Relaxed structures: Ti2MnRh2AuGa2

In Ti2MnRh2AuGa2, a fraction x of the Ga atoms was replaced by Al. Every composition used one cell of 16 atoms with 4 of these sites, and the atoms and the lattice relaxed.

Ti2MnRh2AuGa2 (P-4m2), relaxed in r2SCAN+rVV10:
{"group": "P-4m2", "cell": {"a": 4.203, "c": 6.36}, "sites": [["Au", "1c", 0.5, 0.5, 0.5], ["Ga", "2g", 0, 0.5, 0.2343], ["Mn", "1a", 0, 0, 0], ["Rh", "1b", 0.5, 0.5, 0], ["Rh", "1d", 0, 0, 0.5], ["Ti", "2g", 0, 0.5, 0.7701]]}

Ti4Mn2Rh4Au2AlGa3 (Fmm2), relaxed in PBEsol:
{"group": "Fmm2", "cell": {"a": 8.352, "b": 8.367, "c": 12.785}, "sites": [["Al", "4a", 0, 0, 0.3698], ["Au", "8d", 0.2487, 0, 0.4994], ["Ga", "4a", 0, 0, 0.8672], ["Ga", "8b", 0.25, 0.25, 0.1325], ["Mn", "8c", 0, 0.25, 0.75], ["Rh", "8c", 0, 0.2498, 0.4989], ["Rh", "8d", 0.2478, 0, 0.2507], ["Ti", "4a", 0, 0, 0.136], ["Ti", "4a", 0, 0, 0.6362], ["Ti", "8b", 0.25, 0.25, 0.364]]}

Ti4Mn2Rh4Au2AlGa3 (Fmm2), relaxed in r2SCAN+rVV10:
{"group": "Fmm2", "cell": {"a": 8.426, "b": 8.441, "c": 12.64}, "sites": [["Al", "4a", 0, 0, 0.3695], ["Au", "8d", 0.2486, 0, 0.4994], ["Ga", "4a", 0, 0, 0.867], ["Ga", "8b", 0.25, 0.25, 0.1327], ["Mn", "8c", 0, 0.25, 0.7499], ["Rh", "8c", 0, 0.2496, 0.499], ["Rh", "8d", 0.2477, 0, 0.2507], ["Ti", "4a", 0, 0, 0.1349], ["Ti", "4a", 0, 0, 0.6351], ["Ti", "8b", 0.25, 0.25, 0.365]]}

Ti4Mn2Rh4Au2AlGa3 (Fmm2), relaxed in HSE06:
{"group": "Fmm2", "cell": {"a": 8.451, "b": 8.464, "c": 12.622}, "sites": [["Al", "4a", 0, 0, 0.3683], ["Au", "8d", 0.2488, 0, 0.4992], ["Ga", "4a", 0, 0, 0.8665], ["Ga", "8b", 0.25, 0.25, 0.1333], ["Mn", "8c", 0, 0.2497, 0.2501], ["Rh", "8c", 0, 0.2488, 0.499], ["Rh", "8d", 0.2478, 0, 0.2508], ["Ti", "4a", 0, 0, 0.1354], ["Ti", "4a", 0, 0, 0.6353], ["Ti", "8b", 0.25, 0.25, 0.3647]]}

Ti2MnRh2AuAlGa (I212121), relaxed in PBEsol:
{"group": "I2_12_12_1", "cell": {"a": 5.94, "b": 5.942, "c": 12.655}, "sites": [["Al", "4c", 0, 0.25, 0.88], ["Au", "4a", 0.2472, 0, 0.75], ["Ga", "4c", 0, 0.25, 0.3825], ["Mn", "4b", 0.25, 0.4999, 0.5], ["Rh", "4a", 0.2496, 0.5, 0.75], ["Rh", "4b", 0.25, 0.0045, 0], ["Ti", "4c", 0, 0.25, 0.1143], ["Ti", "4c", 0, 0.25, 0.614]]}

Ti2MnRh2AuAlGa (I212121), relaxed in r2SCAN+rVV10:
{"group": "I2_12_12_1", "cell": {"a": 5.976, "b": 5.978, "c": 12.581}, "sites": [["Al", "4c", 0, 0.25, 0.8804], ["Au", "4a", 0.2471, 0, 0.75], ["Ga", "4c", 0, 0.25, 0.3829], ["Mn", "4b", 0.25, 0.4999, 0.5], ["Rh", "4a", 0.2493, 0.5, 0.75], ["Rh", "4b", 0.25, 0.0046, 0], ["Ti", "4c", 0, 0.25, 0.1152], ["Ti", "4c", 0, 0.25, 0.6148]]}

Ti2MnRh2AuAlGa (I212121), relaxed in HSE06:
{"group": "I2_12_12_1", "cell": {"a": 5.986, "b": 5.989, "c": 12.579}, "sites": [["Al", "4c", 0, 0.25, 0.8817], ["Au", "4a", 0.2474, 0, 0.75], ["Ga", "4c", 0, 0.25, 0.3834], ["Mn", "4b", 0.25, 0.4996, 0], ["Rh", "4a", 0.2479, 0.5, 0.75], ["Rh", "4b", 0.25, 0.0043, 0], ["Ti", "4c", 0, 0.25, 0.1147], ["Ti", "4c", 0, 0.25, 0.6146]]}

Ti4Mn2Rh4Au2Al3Ga (Fmm2), relaxed in PBEsol:
{"group": "Fmm2", "cell": {"a": 8.414, "b": 8.43, "c": 12.594}, "sites": [["Al", "4a", 0, 0, 0.1299], ["Al", "8b", 0.25, 0.25, 0.3699], ["Au", "8c", 0, 0.2485, 0.9992], ["Ga", "4a", 0, 0, 0.6323], ["Mn", "8d", 0.2499, 0, 0.7499], ["Rh", "8c", 0, 0.2478, 0.2506], ["Rh", "8d", 0.2498, 0, 0.9993], ["Ti", "4a", 0, 0, 0.3644], ["Ti", "4a", 0, 0, 0.8638], ["Ti", "8b", 0.25, 0.25, 0.1358]]}

Ti4Mn2Rh4Au2Al3Ga (Fmm2), relaxed in r2SCAN+rVV10:
{"group": "Fmm2", "cell": {"a": 8.457, "b": 8.472, "c": 12.548}, "sites": [["Al", "4a", 0, 0, 0.1304], ["Al", "8b", 0.25, 0.25, 0.3694], ["Au", "8c", 0, 0.2485, 0.9992], ["Ga", "4a", 0, 0, 0.6328], ["Mn", "8d", 0.2499, 0, 0.7499], ["Rh", "8c", 0, 0.2478, 0.2506], ["Rh", "8d", 0.2497, 0, 0.9992], ["Ti", "4a", 0, 0, 0.3651], ["Ti", "4a", 0, 0, 0.8646], ["Ti", "8b", 0.25, 0.25, 0.1351]]}

Ti4Mn2Rh4Au2Al3Ga (Fmm2), relaxed in HSE06:
{"group": "Fmm2", "cell": {"a": 8.466, "b": 8.476, "c": 12.555}, "sites": [["Al", "4a", 0, 0, 0.1317], ["Al", "8b", 0.25, 0.25, 0.3683], ["Au", "8c", 0, 0.2486, 0.9992], ["Ga", "4a", 0, 0, 0.6333], ["Mn", "8d", 0.2498, 0, 0.25], ["Rh", "8c", 0, 0.2479, 0.2507], ["Rh", "8d", 0.249, 0, 0.9992], ["Ti", "4a", 0, 0, 0.3647], ["Ti", "4a", 0, 0, 0.8645], ["Ti", "8b", 0.25, 0.25, 0.1355]]}

Ti2MnRh2AuAl2 (P-4m2), relaxed in r2SCAN:
{"group": "P-4m2", "cell": {"a": 4.247, "c": 6.28}, "sites": [["Al", "2g", 0, 0.5, 0.2389], ["Au", "1c", 0.5, 0.5, 0.5], ["Mn", "1a", 0, 0, 0], ["Rh", "1b", 0.5, 0.5, 0], ["Rh", "1d", 0, 0, 0.5], ["Ti", "2g", 0, 0.5, 0.7707]]}

Ti2MnRh2AuAl2 (P-4m2), relaxed in PBEsol:
{"group": "P-4m2", "cell": {"a": 4.219, "c": 6.275}, "sites": [["Al", "2g", 0, 0.5, 0.24], ["Au", "1c", 0.5, 0.5, 0.5], ["Mn", "1a", 0, 0, 0], ["Rh", "1b", 0.5, 0.5, 0], ["Rh", "1d", 0, 0, 0.5], ["Ti", "2g", 0, 0.5, 0.7719]]}

Ti2MnRh2AuAl2 (P-4m2), relaxed in r2SCAN+rVV10:
{"group": "P-4m2", "cell": {"a": 4.237, "c": 6.26}, "sites": [["Al", "2g", 0, 0.5, 0.2391], ["Au", "1c", 0.5, 0.5, 0.5], ["Mn", "1a", 0, 0, 0], ["Rh", "1b", 0.5, 0.5, 0], ["Rh", "1d", 0, 0, 0.5], ["Ti", "2g", 0, 0.5, 0.7705]]}

Ti2MnRh2AuAl2 (P-4m2), relaxed in HSE06:
{"group": "P-4m2", "cell": {"a": 4.238, "c": 6.265}, "sites": [["Al", "2g", 0, 0.5, 0.2367], ["Au", "1c", 0.5, 0.5, 0.5], ["Mn", "1a", 0, 0, 0], ["Rh", "1b", 0.5, 0.5, 0], ["Rh", "1d", 0, 0, 0.5], ["Ti", "2g", 0, 0.5, 0.7712]]}
